Relaxed structures: AlN

The crystal structure of AlN was changed from wurtzite to zinc blende, NiAs type or Pa-3. The composition was held, and the atoms and the lattice relaxed within each structure's symmetry.

AlN (P63/mmc), relaxed in LDA (GPAW):
{"group": "P6_3/mmc", "cell": {"a": 2.817, "c": 4.822}, "sites": [["Al", "2a", 0, 0, 0], ["N", "2c", "1/3", "2/3", 0.25]]}

AlN (Pa-3), relaxed in LDA (GPAW):
{"group": "Pa-3", "cell": {"a": 5.394}, "sites": [["Al", "8c", 0.1575, 0.6575, 0.8425], ["N", "8c", 0.1475, 0.1475, 0.1475]]}
